Relaxed structures: AlSe

In AlSe, one Se atom in 24 (site 4 of 4) was replaced by As or Br. All runs used one cell of 48 atoms, in which the atoms and the lattice relaxed.

As substituting for Se (site 4 of 4) in AlSe (P63mc), 1 in 24, spin-polarized, relaxed in r2SCAN+D3(BJ):
{"group": "P31m", "cell": {"a": 6.512, "c": 32.436}, "sites": [["Al", "1a", 0, 0, 0.0427], ["Al", "1a", 0, 0, 0.4586], ["Al", "1a", 0, 0, 0.5377], ["Al", "1a", 0, 0, 0.9634], ["Al", "2b", "1/3", "2/3", 0.0427], ["Al", "2b", "1/3", "2/3", 0.4583], ["Al", "2b", "1/3", "2/3", 0.5376], ["Al", "2b", "1/3", "2/3", 0.9634], ["Al", "3c", 0, 0.3324, 0.293], ["Al", "3c", 0, 0.3352, 0.2134], ["Al", "3c", 0, 0.6667, 0.7105], ["Al", "3c", 0, 0.6667, 0.7898], ["As", "1a", 0, 0, 0.3243], ["Se", "1a", 0, 0, 0.1791], ["Se", "1a", 0, 0, 0.6756], ["Se", "1a", 0, 0, 0.8247], ["Se", "2b", "1/3", "2/3", 0.1781], ["Se", "2b", "1/3", "2/3", 0.3255], ["Se", "2b", "1/3", "2/3", 0.6756], ["Se", "2b", "1/3", "2/3", 0.8247], ["Se", "3c", 0, 0.3326, 0.4238], ["Se", "3c", 0, 0.3335, 0.5726], ["Se", "3c", 0, 0.6666, 0.0775], ["Se", "3c", 0, 0.6667, 0.9285]]}

As substituting for Se (site 4 of 4) in AlSe (P63mc), 1 in 24, spin-polarized, relaxed in rVV10:
{"group": "P31m", "cell": {"a": 6.627, "c": 32.356}, "sites": [["Al", "1a", 0, 0, 0.0428], ["Al", "1a", 0, 0, 0.459], ["Al", "1a", 0, 0, 0.5387], ["Al", "1a", 0, 0, 0.9629], ["Al", "2b", "1/3", "2/3", 0.0427], ["Al", "2b", "1/3", "2/3", 0.4587], ["Al", "2b", "1/3", "2/3", 0.5386], ["Al", "2b", "1/3", "2/3", 0.9629], ["Al", "3c", 0, 0.3293, 0.2929], ["Al", "3c", 0, 0.3344, 0.2126], ["Al", "3c", 0, 0.6667, 0.7102], ["Al", "3c", 0, 0.6667, 0.7901], ["As", "1a", 0, 0, 0.3262], ["Se", "1a", 0, 0, 0.1772], ["Se", "1a", 0, 0, 0.6746], ["Se", "1a", 0, 0, 0.8257], ["Se", "2b", "1/3", "2/3", 0.1767], ["Se", "2b", "1/3", "2/3", 0.3255], ["Se", "2b", "1/3", "2/3", 0.6746], ["Se", "2b", "1/3", "2/3", 0.8257], ["Se", "3c", 0, 0.3325, 0.4235], ["Se", "3c", 0, 0.3336, 0.5743], ["Se", "3c", 0, 0.6666, 0.0782], ["Se", "3c", 0, 0.6667, 0.9273]]}

Br substituting for Se (site 4 of 4) in AlSe (P63mc), 1 in 24, spin-polarized, relaxed in r2SCAN+D3(BJ):
{"group": "P31m", "cell": {"a": 6.468, "c": 32.924}, "sites": [["Al", "1a", 0, 0, 0.0403], ["Al", "1a", 0, 0, 0.4623], ["Al", "1a", 0, 0, 0.5403], ["Al", "1a", 0, 0, 0.9622], ["Al", "2b", "1/3", "2/3", 0.0403], ["Al", "2b", "1/3", "2/3", 0.462], ["Al", "2b", "1/3", "2/3", 0.5401], ["Al", "2b", "1/3", "2/3", 0.9622], ["Al", "3c", 0, 0.3363, 0.2111], ["Al", "3c", 0, 0.366, 0.2878], ["Al", "3c", 0, 0.6667, 0.7119], ["Al", "3c", 0, 0.6667, 0.79], ["Br", "1a", 0, 0, 0.3237], ["Se", "1a", 0, 0, 0.1778], ["Se", "1a", 0, 0, 0.677], ["Se", "1a", 0, 0, 0.8247], ["Se", "2b", "1/3", "2/3", 0.176], ["Se", "2b", "1/3", "2/3", 0.3281], ["Se", "2b", "1/3", "2/3", 0.6771], ["Se", "2b", "1/3", "2/3", 0.8247], ["Se", "3c", 0, 0.3327, 0.4271], ["Se", "3c", 0, 0.3336, 0.5749], ["Se", "3c", 0, 0.6666, 0.9274], ["Se", "3c", 0, 0.6668, 0.0751]]}

Br substituting for Se (site 4 of 4) in AlSe (P63mc), 1 in 24, spin-polarized, relaxed in rVV10:
{"group": "P31m", "cell": {"a": 6.594, "c": 32.762}, "sites": [["Al", "1a", 0, 0, 0.0406], ["Al", "1a", 0, 0, 0.4622], ["Al", "1a", 0, 0, 0.541], ["Al", "1a", 0, 0, 0.9618], ["Al", "2b", "1/3", "2/3", 0.0407], ["Al", "2b", "1/3", "2/3", 0.462], ["Al", "2b", "1/3", "2/3", 0.5408], ["Al", "2b", "1/3", "2/3", 0.9618], ["Al", "3c", 0, 0.3356, 0.2105], ["Al", "3c", 0, 0.3648, 0.288], ["Al", "3c", 0, 0.6667, 0.7114], ["Al", "3c", 0, 0.6667, 0.7903], ["Br", "1a", 0, 0, 0.3253], ["Se", "1a", 0, 0, 0.1763], ["Se", "1a", 0, 0, 0.6759], ["Se", "1a", 0, 0, 0.8257], ["Se", "2b", "1/3", "2/3", 0.175], ["Se", "2b", "1/3", "2/3", 0.3282], ["Se", "2b", "1/3", "2/3", 0.6759], ["Se", "2b", "1/3", "2/3", 0.8257], ["Se", "3c", 0, 0.3328, 0.4264], ["Se", "3c", 0, 0.3335, 0.5762], ["Se", "3c", 0, 0.6667, 0.9264], ["Se", "3c", 0, 0.6668, 0.0761]]}
